Computed properties of Cu4P3S4 (P-1)

This crystal was built from Cu4P3Se4 (P-1) by replacing Se by S.

VASP relaxed the cell in r2SCAN, with PBE PAW potentials (P, S, Cu), a 500 eV cutoff, Gaussian smearing of 0.02 eV. That geometry also served for the hybrid HSE06 (VASP). A copy was also relaxed with PBEsol (GPAW).

Computing times, on virtual CPUs of a shared Intel Xeon server
Method | k-points | One run
r2SCAN (VASP) | 3×3×2 | not given
r2SCAN (GPAW) | 3×3×2 | 20 min on 8 CPUs
PBEsol (GPAW) | 3×3×2 | 3.7 min on 4 CPUs
LAK (VASP) | 3×3×2 | not given
M08-SO (VASP) | 2×2×1 | not given
HSE06 (VASP) | 2×2×1 | not given
One run is the wall time to compute the 22-atom cell from scratch, at fixed geometry with those k-points, plus any analysis of its bands, orbitals and charges, which differs between methods.

The formation energy's elemental references include orthorhombic P and the S8 molecule.

data_Cu4P3S4
_symmetry_space_group_name_H-M 'P-1'
_symmetry_Int_Tables_number 2
_cell_length_a 6.336
_cell_length_b 6.855
_cell_length_c 10.202
_cell_angle_alpha 73.09
_cell_angle_beta 72.97
_cell_angle_gamma 77.17
loop_
_atom_site_label
_atom_site_fract_x
_atom_site_fract_y
_atom_site_fract_z
P1 0.1056 0.0281 0.5635
P2 0.8432 0.6076 0.032
P3 0.3278 0.5653 0.0428
Cu1 0.1163 0.0698 0.0782
Cu2 0.123 0.5228 0.2643
Cu3 0.6711 0.2186 0.3299
Cu4 0.372 0.0952 0.2522
S1 0.1625 0.8498 0.2879
S2 0.2384 0.4593 0.7494
S3 0.2753 0.2721 0.4249
S4 0.7009 0.1337 0.0917

At 0 K, the machine-learned potential PET-OMAD-S finds no imaginary vibration at the zone centre.

Property | r2SCAN | HSE06 | PBEsol
Band gap (eV) | 1.27 | 2.00 | 0.90
Formation energy (eV/atom) | −0.282 | n/a | −0.234
Volume per atom (Å³) | 18.22 | n/a | 17.82
Harmonic-mean electron mass (m_e) | 0.570 | n/a | 0.625

In r2SCAN the gap is indirect; the valence edge is mainly Cu d and S p. M08-SO typically makes a semiconductor's gap 1.7 eV too wide. The hybrid M08-SO in the program VASP disagrees on the band gap, giving 4.47 eV.